Relaxed structures from a DFT study of GaN (P63mc) with O on 1.39% of the N sites (6.1×10²⁰ cm⁻³); periodic array of neutral dopants, at the undoped r2SCAN lattice

They can include metastable forms, forms that only their symmetry keeps from distorting, and reference structures, such as a clean host or a free molecule. Many lattices were held, and may come from another functional.

A doped cell (72 Ga, 71 N and 1 O atoms), relaxed in r2SCAN on the undoped crystal's lattice:
144
Lattice="0 11.0292 0 -9.5516 5.5146 0 0 0 15.5533" pbc="T T T"
N -3.176 1.844 1.949
N -4.778 4.597 1.95
N -1.593 4.586 1.949
N 0 7.35 1.95
N -6.376 7.359 1.949
N -3.184 7.353 1.946
N -7.958 10.1 1.949
N -4.773 10.112 1.95
N -1.583 10.114 1.949
N -6.368 12.867 1.946
N -7.969 15.628 1.949
O 0 1.838 1.953
Ga -3.191 3.681 2.6
Ga 0 3.748 2.62
Ga -7.898 6.398 2.62
Ga -4.77 6.434 2.592
Ga -1.595 6.439 2.592
Ga -6.36 9.195 2.6
Ga -3.187 9.186 2.592
Ga 0 9.182 2.6
Ga -4.782 11.948 2.592
Ga -1.654 11.912 2.62
Ga -7.957 11.953 2.592
Ga -6.365 14.701 2.592
N -1.586 0.922 4.544
N -6.371 3.678 4.543
N -3.187 3.678 4.548
N 0 3.67 4.544
N -7.965 6.437 4.544
N -4.779 6.436 4.543
N -1.592 6.43 4.543
N -6.365 9.193 4.548
N -3.181 9.193 4.543
N 0 9.188 4.548
N -7.959 11.945 4.543
N -4.773 11.95 4.543
Ga -3.189 1.844 5.195
Ga 0 1.838 5.2
Ga -4.781 4.598 5.189
Ga -1.599 4.597 5.195
Ga 0 7.347 5.189
Ga -6.363 7.358 5.195
Ga -3.184 7.353 5.186
Ga -7.952 10.112 5.195
Ga -4.771 10.113 5.189
Ga -1.59 10.103 5.195
Ga -6.368 12.867 5.186
Ga -7.962 15.618 5.195
N -3.182 1.838 7.142
N 0 1.838 7.143
N -7.96 4.597 7.142
N -4.776 4.596 7.139
N -1.591 4.594 7.142
N -6.37 7.352 7.142
N -3.184 7.353 7.136
N 0 7.353 7.139
N -7.961 10.109 7.142
N -4.776 10.11 7.139
N -1.591 10.112 7.142
N -6.368 12.867 7.136
Ga -1.592 0.919 7.786
Ga -6.367 3.676 7.779
Ga -3.185 3.677 7.781
Ga 0 3.677 7.786
Ga -7.959 6.433 7.786
Ga -4.775 6.433 7.779
Ga -1.592 6.435 7.779
Ga -6.367 9.191 7.781
Ga -3.185 9.19 7.779
Ga 0 9.19 7.781
Ga -7.959 11.949 7.779
Ga -4.777 11.948 7.779
N -1.591 0.92 9.737
N -6.368 3.677 9.73
N -3.184 3.677 9.732
N 0 3.675 9.737
N -7.961 6.434 9.737
N -4.776 6.434 9.73
N -1.592 6.433 9.73
N -6.367 9.191 9.732
N -3.183 9.191 9.73
N 0 9.191 9.732
N -7.959 11.948 9.73
N -4.775 11.949 9.73
Ga -3.185 1.839 10.368
Ga 0 1.838 10.376
Ga -4.777 4.596 10.366
Ga -1.593 4.596 10.368
Ga -6.366 7.354 10.368
Ga -3.184 7.353 10.366
Ga 0 7.351 10.366
Ga -7.958 10.111 10.368
Ga -4.775 10.111 10.366
Ga -1.592 10.109 10.368
Ga -6.368 12.867 10.366
Ga -7.96 15.623 10.368
N -3.184 1.839 12.324
N 0 1.838 12.336
N -7.96 4.595 12.324
N -4.776 4.596 12.32
N -1.593 4.596 12.324
N -6.367 7.353 12.324
N -3.184 7.353 12.319
N 0 7.352 12.32
N -7.959 10.11 12.324
N -4.775 10.111 12.32
N -1.592 10.109 12.324
N -6.368 12.867 12.319
Ga -6.366 3.675 12.955
Ga -3.186 3.678 12.955
Ga 0 3.683 12.953
Ga -7.954 6.43 12.953
Ga -4.774 6.433 12.955
Ga -1.592 6.435 12.955
Ga -6.365 9.192 12.955
Ga -3.185 9.19 12.955
Ga 0 9.188 12.955
Ga -4.777 11.948 12.955
Ga -1.598 11.945 12.953
Ga -7.959 11.95 12.955
N -6.369 3.677 14.911
N -3.186 3.678 14.911
N 0 3.678 14.926
N -7.959 6.433 14.926
N -4.777 6.434 14.911
N -1.592 6.432 14.911
N -6.365 9.192 14.911
N -3.183 9.192 14.911
N 0 9.188 14.911
N -7.96 11.947 14.911
N -4.774 11.949 14.911
N -1.593 11.948 14.926
Ga -3.191 1.844 15.545
Ga 0 1.838 15.469
Ga -4.779 4.597 15.547
Ga -1.601 4.599 15.545
Ga 0 7.349 15.547
Ga -6.36 7.359 15.545
Ga -3.184 7.353 15.544
Ga -7.951 10.114 15.545
Ga -4.772 10.112 15.547
Ga -1.591 10.101 15.545
Ga -6.368 12.867 15.544
Ga -7.961 15.616 15.545
